Relaxed structures: Ag2O

The outermost plane of O on both faces of a (111) film of Ag2O was replaced by S or Se. The film has 24 atoms in its cell. They relaxed, at the in-plane lattice that an earlier step gave it.

A (111) film of Ag2O, about 11 Å thick, relaxed in PBEsol (Quantum ESPRESSO):
24
Lattice="6.6517 0 0 -3.3259 5.7606 0 0 0 22.5048" pbc="T T F"
O 3.326 1.92 6.467
Ag 0 3.84 7.058
Ag 1.731 0.999 7.291
Ag 4.921 0.999 7.291
Ag 3.326 3.762 7.291
O 0 0 7.777
O 0 3.84 9.187
Ag 0 0 9.831
Ag -1.65 2.888 9.944
Ag 1.65 2.888 9.944
Ag 0 5.746 9.944
O 3.326 1.92 10.632
O 0 0 11.873
Ag 0 1.935 12.561
Ag -1.65 4.793 12.561
Ag 1.65 4.793 12.561
Ag 3.326 1.92 12.674
O 0 3.84 13.318
O 3.326 1.92 14.728
Ag 1.595 0.921 15.214
Ag 5.056 0.921 15.214
Ag 3.326 3.919 15.214
Ag 0 3.84 15.447
O 0 0 16.037

A (111) film of Ag2O, about 11 Å thick, with S for the outermost O, relaxed in PBEsol (Quantum ESPRESSO):
24
Lattice="6.6517 0 0 -3.3259 5.7606 0 0 0 22.4834" pbc="T T F"
S 3.326 1.92 5.881
Ag 0 3.84 6.924
Ag 1.69 0.976 7.19
Ag 4.961 0.976 7.19
Ag 3.326 3.809 7.19
O 0 0 7.922
O 0 3.84 9.068
Ag -1.643 2.892 9.835
Ag 1.643 2.892 9.835
Ag 0 5.738 9.835
Ag 0 0 9.956
O 3.326 1.92 10.491
O 0 0 11.993
Ag 3.326 1.92 12.528
Ag 0 1.943 12.648
Ag -1.643 4.789 12.648
Ag 1.643 4.789 12.648
O 0 3.84 13.416
O 3.326 1.92 14.561
Ag 1.636 0.944 15.294
Ag 5.016 0.944 15.294
Ag 3.326 3.872 15.294
Ag 0 3.84 15.56
S 0 0 16.602

A (111) film of Ag2O, about 11 Å thick, with Se for the outermost O, relaxed in PBEsol (Quantum ESPRESSO):
24
Lattice="6.6517 0 0 -3.3259 5.7606 0 0 0 22.4834" pbc="T T F"
Se 3.326 1.92 5.698
Ag 0 3.84 6.87
Ag 1.692 0.977 7.214
Ag 4.96 0.977 7.214
Ag 3.326 3.807 7.214
O 0 0 7.977
O 0 3.84 9.02
Ag -1.648 2.889 9.771
Ag 1.648 2.889 9.771
Ag 0 5.743 9.771
Ag 0 0 10.005
O 3.326 1.92 10.442
O 0 0 12.041
Ag 3.326 1.92 12.479
Ag 0 1.937 12.713
Ag -1.648 4.792 12.713
Ag 1.648 4.792 12.713
O 0 3.84 13.464
O 3.326 1.92 14.506
Ag 1.634 0.943 15.27
Ag 5.018 0.943 15.27
Ag 3.326 3.874 15.27
Ag 0 3.84 15.613
Se 0 0 16.785
